Relaxed structures: Sn3GeO8

In Sn3GeO8, one O atom in 16 (site 4 of 4) was replaced by N or P. All runs used one cell of 24 atoms, in which the atoms and the lattice relaxed.

N substituting for O (site 4 of 4) in Sn3GeO8 (Pmmm), 1 in 16, spin-polarized, relaxed in PBEsol (VASP):
{"group": "Cmm2", "cell": {"a": 6.308, "b": 13.378, "c": 6.624}, "sites": [["Ge", "2a", 0, 0, 0.5019], ["Ge", "2b", 0, 0.5, 0.4944], ["N", "2b", 0, 0.5, 0.7879], ["O", "2a", 0, 0, 0.206], ["O", "2a", 0, 0, 0.7931], ["O", "2b", 0, 0.5, 0.2094], ["O", "4e", 0, 0.2511, 0.3066], ["O", "4e", 0, 0.2518, 0.6953], ["O", "8f", 0.2469, 0.0913, 0.4983], ["O", "8f", 0.2496, 0.3473, 0.0014], ["Sn", "4c", 0.25, 0.25, 0.5006], ["Sn", "4d", 0.2483, 0, 0.0004], ["Sn", "4e", 0, 0.2495, 0.0013]]}

P substituting for O (site 4 of 4) in Sn3GeO8 (Pmmm), 1 in 16, spin-polarized, relaxed in PBEsol (VASP):
24
Lattice="0 -6.4904 0 6.6795 0 -0.0271 -0.134 3.2452 6.7467" pbc="T T T"
Sn 6.653 -3.163 0.021
Sn 6.653 -0.072 0.021
Ge 3.301 -1.618 0.098
P 1.699 -4.863 0.53
O 3.351 -3.052 1.258
O 3.351 -0.183 1.258
O 6.442 -3.186 2.115
O 6.442 -0.049 2.115
O 1.897 -4.863 3.221
O 4.475 -4.863 3.276
Sn 3.221 -3.238 3.281
Sn 3.221 0.003 3.281
Sn 6.533 -1.618 3.446
Sn 6.507 1.628 3.367
O 1.913 -1.618 3.494
O 4.474 -1.618 3.681
O 6.561 -3.273 4.694
O 6.561 0.037 4.694
O 3.289 -3.341 5.41
O 3.289 0.106 5.41
Ge 3.492 -1.618 6.126
O 5.188 -1.618 6.667
O 1.254 1.628 6.713
O 5.164 1.628 6.707
